Co2Ni2VSi3 (Pm)

Co2Ni2VSi3 was built from Co2Ni2GeSi3 (Pm; itself made from NiSi by substitution) by replacing Ge by V.

We optimised the atoms and lattice with plane-wave PBE in VASP, keeping the symmetry. For comparison we relaxed it with the machine-learned potential SevenNet-l3i5.

Computing times, on virtual CPUs of a shared server
Method | k-points | One run
PBE (VASP) | 7×11×6 | 2.5 min on 6 CPUs
r2SCAN (VASP) | 7×11×6 | 6.5 min on 6 CPUs
SevenNet-l3i5 | n/a | under 1 s on 1 CPU
One run is the wall time to compute the 8-atom cell from scratch, at fixed geometry with those k-points, plus any analysis of its bands, orbitals and charges, which differs between methods.

The cell's proportions changed by 47% as it relaxed. The density of states is a broadened average over interpolated bands, and can be 20% or more from the value at the Fermi level itself. The properties listed below are for a state with no moment on Co or Ni.

The crystal is monoclinic (Pm). Its primitive cell in POSCAR format:
Co2Ni2VSi3
1.0
4.9492 0 -0.1645
0 3.8744 0
-0.1819 0 4.8933
Si Co Ni V
3 2 2 1
Direct
0.8303 0.5 0.6425
0.179 0 0.3562
0.6436 0 0.1378
0.5306 0 0.6773
0.4709 0.5 0.3194
0.0326 0 0.8277
0.9558 0.5 0.1772
0.3572 0.5 0.862

Property | PBE | SevenNet-l3i5
Formation energy (eV/atom) | −0.416 | −0.443
Volume per atom (Å³) | 11.71 | 11.64
Bulk modulus (GPa) | n/a | 178
Density of states at E_F (states/eV per atom) | 0.50 | n/a

It has no band gap in PBE, and the states at the Fermi level are mainly Co d, V d and Ni d. The tight-binding model GFN1-xTB has no result, as it relaxes the crystal to another structure.

At 0 K, SevenNet-l3i5 finds no imaginary vibration in a supercell of 64 atoms.